Relaxed structures: Pt2Al

In Pt2Al, one Al atom in 8 was replaced by Zn, Cd or Sn. All runs used one cell of 24 atoms, in which the atoms and the lattice relaxed.

Pt2Al (Pnma), relaxed in N12 (VASP):
{"group": "Pnma", "cell": {"a": 5.411, "b": 4.073, "c": 7.895}, "sites": [["Al", "4c", 0.1917, 0.25, 0.8969], ["Pt", "4c", 0.0412, 0.25, 0.2089], ["Pt", "4c", 0.1611, 0.25, 0.5687]]}

Zn substituting for Al in Pt2Al (Pnma), 1 in 8, relaxed in r2SCAN (our DFT code):
24
Lattice="-5.4169 4.0785 0.0062 5.4169 4.0785 -0.0062 0.0091 -4.0785 -7.9217" pbc="T T T"
Pt -1.833 1.02 -7.403
Pt 3.586 1.02 -7.385
Al -4.388 1.02 -7.101
Al 1.031 1.02 -7.088
Pt -0.244 -1.017 -6.244
Pt -0.244 3.056 -6.244
Pt 2.46 -1 -5.658
Pt 2.46 3.039 -5.658
Zn -1.689 1.02 -4.776
Al 3.719 1.02 -4.766
Pt 0.904 1.02 -4.481
Pt 0.859 5.098 -4.524
Pt -0.848 -1.028 -3.392
Pt -0.848 3.068 -3.392
Al -3.701 3.046 -3.164
Al 1.716 3.072 -3.17
Pt -2.469 1.02 -2.272
Pt -2.476 5.098 -2.284
Pt 0.234 1.02 -1.665
Pt 0.243 5.098 -1.671
Al -1.016 3.059 -0.807
Al 4.401 3.059 -0.813
Pt 1.836 3.061 -0.554
Pt -3.581 3.057 -0.548

Zn substituting for Al in Pt2Al (Pnma), 1 in 8, relaxed in PBEsol (our DFT code):
24
Lattice="-5.3913 4.0657 0.0069 5.3913 4.0657 -0.0069 0.0101 -4.0657 -7.8969" pbc="T T T"
Pt -1.821 1.016 -7.373
Pt 3.571 1.016 -7.361
Al -4.379 1.016 -7.082
Al 1.013 1.016 -7.073
Pt -0.249 -1.015 -6.204
Pt -0.249 3.047 -6.204
Pt 2.442 -0.999 -5.657
Pt 2.442 3.032 -5.657
Zn -1.696 1.016 -4.755
Al 3.691 1.016 -4.749
Pt 0.896 1.016 -4.472
Pt 0.858 5.082 -4.509
Pt -0.846 -1.023 -3.382
Pt -0.846 3.056 -3.382
Al -3.672 3.037 -3.157
Al 1.719 3.061 -3.164
Pt -2.455 5.082 -2.257
Pt -2.447 1.016 -2.247
Pt 0.243 1.016 -1.68
Pt 0.25 5.082 -1.688
Al -0.999 3.049 -0.8
Al 4.393 3.049 -0.807
Pt 1.826 3.051 -0.554
Pt -3.565 3.047 -0.547

Zn substituting for Al in Pt2Al (Pnma), 1 in 8, relaxed in N12 (VASP):
24
Lattice="-5.4105 4.0758 0.0044 5.4105 4.0758 -0.0044 0.0064 -4.0758 -7.8874" pbc="T T T"
Pt -1.828 1.019 -7.375
Pt 3.59 1.019 -7.355
Al -4.374 1.019 -7.07
Al 1.042 1.019 -7.056
Pt -0.233 -1.014 -6.214
Pt -0.233 3.052 -6.214
Pt 2.467 -0.989 -5.637
Pt 2.467 3.027 -5.637
Zn -1.686 1.019 -4.758
Al 3.732 1.019 -4.745
Pt 0.905 1.019 -4.456
Pt 0.871 5.095 -4.503
Pt -0.851 -1.031 -3.376
Pt -0.851 3.068 -3.376
Al -3.703 3.044 -3.155
Al 1.707 3.07 -3.16
Pt -2.487 1.019 -2.267
Pt 2.917 1.019 -2.286
Pt 0.213 1.019 -1.651
Pt 0.225 5.095 -1.656
Al -1.027 3.058 -0.802
Al 4.383 3.056 -0.806
Pt 1.827 3.057 -0.552
Pt -3.584 3.057 -0.547

Zn substituting for Al in Pt2Al (Pnma), 1 in 8, relaxed in HSE06 (our DFT code):
24
Lattice="-5.4196 4.0681 0.0024 5.4196 4.0681 -0.0024 0.0035 -4.0681 -7.9034" pbc="T T T"
Pt -1.838 1.017 -7.394
Pt 3.585 1.017 -7.367
Al -4.384 1.017 -7.083
Al 1.035 1.017 -7.067
Pt -0.245 -1.014 -6.231
Pt -0.245 3.048 -6.231
Pt 2.458 -0.989 -5.647
Pt 2.458 3.023 -5.647
Zn -1.688 1.017 -4.77
Al 3.732 1.017 -4.756
Pt 0.905 1.017 -4.465
Pt 0.863 5.085 -4.512
Pt -0.85 -1.031 -3.382
Pt -0.85 3.065 -3.382
Al -3.713 3.037 -3.158
Al 1.707 3.066 -3.16
Pt -2.476 1.017 -2.264
Pt -2.485 5.085 -2.284
Pt 0.228 1.017 -1.658
Pt 0.238 5.085 -1.664
Al -1.029 3.05 -0.809
Al 4.391 3.052 -0.811
Pt 1.832 3.053 -0.551
Pt -3.587 3.049 -0.549

Cd substituting for Al in Pt2Al (Pnma), 1 in 8, relaxed in r2SCAN (our DFT code):
24
Lattice="-5.4461 4.0856 -0.0399 5.4461 4.0856 0.0399 -0.0581 -4.0856 -8.0111" pbc="T T T"
Pt -1.922 1.021 -7.582
Pt 3.513 1.021 -7.441
Al -4.474 1.021 -7.224
Al 0.935 1.021 -7.141
Pt -0.352 -1.036 -6.322
Pt -0.352 3.079 -6.322
Pt 2.341 -0.943 -5.783
Pt 2.341 2.986 -5.783
Cd -1.753 1.021 -4.85
Al 3.679 1.021 -4.781
Pt 0.781 5.107 -4.601
Pt 0.935 1.021 -4.449
Pt -0.798 -1.07 -3.358
Pt -0.798 3.113 -3.358
Al -3.681 3.021 -3.259
Al 1.765 3.108 -3.219
Pt -2.506 5.107 -2.341
Pt -2.481 1.021 -2.243
Pt 0.23 1.021 -1.657
Pt 0.256 5.107 -1.66
Al -1.017 3.055 -0.807
Al 4.429 3.073 -0.767
Pt -3.607 3.067 -0.612
Pt 1.839 3.061 -0.572

Cd substituting for Al in Pt2Al (Pnma), 1 in 8, relaxed in PBEsol (our DFT code):
24
Lattice="-5.4213 4.0698 -0.0435 5.4213 4.0698 0.0435 -0.0633 -4.0698 -7.9836" pbc="T T T"
Pt -1.916 1.017 -7.548
Pt 3.496 1.017 -7.408
Al -4.476 1.017 -7.207
Al 0.914 1.017 -7.123
Pt -0.364 -1.03 -6.277
Pt -0.364 3.065 -6.277
Pt 2.318 -0.948 -5.779
Pt 2.318 2.983 -5.779
Cd -1.764 1.017 -4.825
Al 3.643 1.017 -4.76
Pt 0.767 5.087 -4.585
Pt 0.922 1.017 -4.442
Pt -0.798 -1.062 -3.351
Pt -0.798 3.097 -3.351
Al -3.654 3.007 -3.254
Al 1.767 3.098 -3.21
Pt -2.486 5.087 -2.318
Pt -2.455 1.017 -2.218
Pt 0.241 1.017 -1.671
Pt 0.262 5.087 -1.679
Al -0.999 3.044 -0.8
Al 4.422 3.06 -0.756
Pt -3.591 3.054 -0.616
Pt 1.831 3.05 -0.572

Cd substituting for Al in Pt2Al (Pnma), 1 in 8, relaxed in N12 (VASP):
24
Lattice="-5.4398 4.0868 -0.0378 5.4398 4.0868 0.0378 -0.0554 -4.0868 -7.9688" pbc="T T T"
Pt -1.912 1.022 -7.552
Pt 3.537 1.022 -7.407
Al -4.456 1.022 -7.18
Al 0.963 1.022 -7.102
Pt -0.327 -1.03 -6.284
Pt -0.327 3.074 -6.284
Pt 2.36 -0.934 -5.757
Pt 2.36 2.977 -5.757
Cd -1.742 1.022 -4.828
Al 3.689 1.022 -4.757
Pt 0.794 5.109 -4.571
Pt 0.943 1.022 -4.422
Pt -0.807 -1.075 -3.341
Pt -0.807 3.119 -3.341
Al -3.688 3.023 -3.245
Al 1.752 3.107 -3.207
Pt 2.912 1.022 -2.297
Pt -2.506 1.022 -2.234
Pt 0.206 1.022 -1.646
Pt 0.236 5.109 -1.644
Al -1.029 3.057 -0.799
Al 4.411 3.073 -0.761
Pt -3.614 3.072 -0.606
Pt 1.825 3.059 -0.568

Cd substituting for Al in Pt2Al (Pnma), 1 in 8, relaxed in HSE06 (our DFT code):
24
Lattice="-5.4481 4.0778 -0.0419 5.4481 4.0778 0.0419 -0.0613 -4.0778 -7.9828" pbc="T T T"
Pt -1.924 1.019 -7.558
Pt 3.52 1.019 -7.413
Al -4.467 1.019 -7.196
Al 0.949 1.019 -7.114
Pt -0.339 -1.033 -6.304
Pt -0.339 3.072 -6.304
Pt 2.352 -0.939 -5.757
Pt 2.352 2.978 -5.757
Cd -1.748 1.019 -4.835
Al 3.695 1.019 -4.767
Pt 0.792 5.097 -4.578
Pt 0.936 1.019 -4.436
Pt -0.81 -1.071 -3.354
Pt -0.81 3.11 -3.354
Al -3.703 3.017 -3.24
Al 1.745 3.1 -3.198
Pt -2.515 5.097 -2.335
Pt -2.491 1.019 -2.235
Pt 0.223 1.019 -1.65
Pt 0.248 5.097 -1.655
Al -1.033 3.05 -0.811
Al 4.415 3.067 -0.77
Pt -3.616 3.061 -0.607
Pt 1.832 3.056 -0.565

Sn substituting for Al in Pt2Al (Pnma), 1 in 8, relaxed in r2SCAN (our DFT code):
24
Lattice="-5.4644 4.0874 -0.032 5.4644 4.0874 0.032 -0.0467 -4.0874 -8.0157" pbc="T T T"
Pt -1.911 1.022 -7.567
Pt 3.531 1.022 -7.453
Al -4.46 1.022 -7.218
Al 0.989 1.022 -7.165
Pt -0.313 -1.044 -6.385
Pt -0.313 3.088 -6.385
Pt 2.382 -0.972 -5.703
Pt 2.382 3.016 -5.703
Sn -1.705 1.022 -4.87
Al 3.737 1.022 -4.827
Pt 0.801 5.109 -4.572
Pt 0.922 1.022 -4.48
Pt -0.829 -1.065 -3.398
Pt -0.829 3.109 -3.398
Al -3.77 3.048 -3.18
Al 1.694 3.083 -3.148
Pt -2.496 5.109 -2.363
Pt -2.481 1.022 -2.296
Pt 0.257 5.109 -1.654
Pt 0.246 1.022 -1.639
Al -1.049 3.057 -0.838
Al 4.415 3.075 -0.806
Pt -3.612 3.064 -0.586
Pt 1.852 3.067 -0.554

Sn substituting for Al in Pt2Al (Pnma), 1 in 8, relaxed in PBEsol (our DFT code):
24
Lattice="-5.4329 4.0751 -0.0359 5.4329 4.0751 0.0359 -0.0523 -4.0751 -7.9948" pbc="T T T"
Pt -1.904 1.019 -7.545
Pt 3.507 1.019 -7.429
Al -4.459 1.019 -7.21
Al 0.957 1.019 -7.153
Pt -0.329 -1.04 -6.338
Pt -0.329 3.078 -6.338
Pt 2.353 -0.973 -5.716
Pt 2.353 3.01 -5.716
Sn -1.717 1.019 -4.849
Al 3.692 1.019 -4.804
Pt 0.79 5.094 -4.56
Pt 0.915 1.019 -4.471
Pt -0.825 -1.06 -3.387
Pt -0.825 3.097 -3.387
Al -3.729 3.038 -3.186
Al 1.704 3.075 -3.15
Pt -2.457 1.019 -2.268
Pt -2.475 5.094 -2.339
Pt 0.253 1.019 -1.658
Pt 0.262 5.094 -1.672
Al -1.022 3.047 -0.825
Al 4.41 3.066 -0.789
Pt -3.592 3.055 -0.591
Pt 1.841 3.057 -0.555

Sn substituting for Al in Pt2Al (Pnma), 1 in 8, relaxed in N12 (VASP):
24
Lattice="-5.4541 4.0864 -0.0289 5.4541 4.0864 0.0289 -0.0423 -4.0864 -7.9754" pbc="T T T"
Pt -1.9 1.022 -7.529
Pt 3.553 1.022 -7.419
Al -4.446 1.022 -7.182
Al 1.015 1.022 -7.132
Pt -0.29 -1.037 -6.343
Pt -0.29 3.08 -6.343
Pt 2.401 -0.962 -5.681
Pt 2.401 3.005 -5.681
Sn -1.697 1.022 -4.844
Al 3.748 1.022 -4.799
Pt 0.928 1.022 -4.46
Pt 0.82 5.108 -4.547
Pt -0.837 -1.066 -3.38
Pt -0.837 3.109 -3.38
Al -3.77 3.05 -3.17
Al 1.685 3.079 -3.141
Pt -2.503 1.022 -2.286
Pt 2.941 1.022 -2.323
Pt 0.221 1.022 -1.632
Pt 0.236 5.108 -1.642
Al -1.056 3.058 -0.828
Al 4.398 3.072 -0.799
Pt -3.615 3.066 -0.582
Pt 1.84 3.063 -0.553

Sn substituting for Al in Pt2Al (Pnma), 1 in 8, relaxed in HSE06 (our DFT code):
24
Lattice="-5.4703 4.0721 -0.0327 5.4703 4.0721 0.0327 -0.048 -4.0721 -7.9927" pbc="T T T"
Pt -1.92 1.018 -7.545
Pt 3.539 1.018 -7.435
Al -4.456 1.018 -7.189
Al 1.008 1.018 -7.137
Pt -0.311 -1.036 -6.372
Pt -0.311 3.072 -6.372
Pt 2.386 -0.966 -5.678
Pt 2.386 3.002 -5.678
Sn -1.699 1.018 -4.865
Al 3.759 1.018 -4.822
Pt 0.917 1.018 -4.465
Pt 0.812 5.09 -4.55
Pt -0.834 -1.06 -3.398
Pt -0.834 3.096 -3.398
Al -3.791 3.04 -3.16
Al 1.679 3.068 -3.127
Pt -2.497 5.09 -2.361
Pt -2.483 1.018 -2.299
Pt 0.245 1.018 -1.628
Pt 0.256 5.09 -1.645
Al -1.065 3.047 -0.846
Al 4.405 3.061 -0.813
Pt -3.618 3.052 -0.58
Pt 1.853 3.056 -0.548
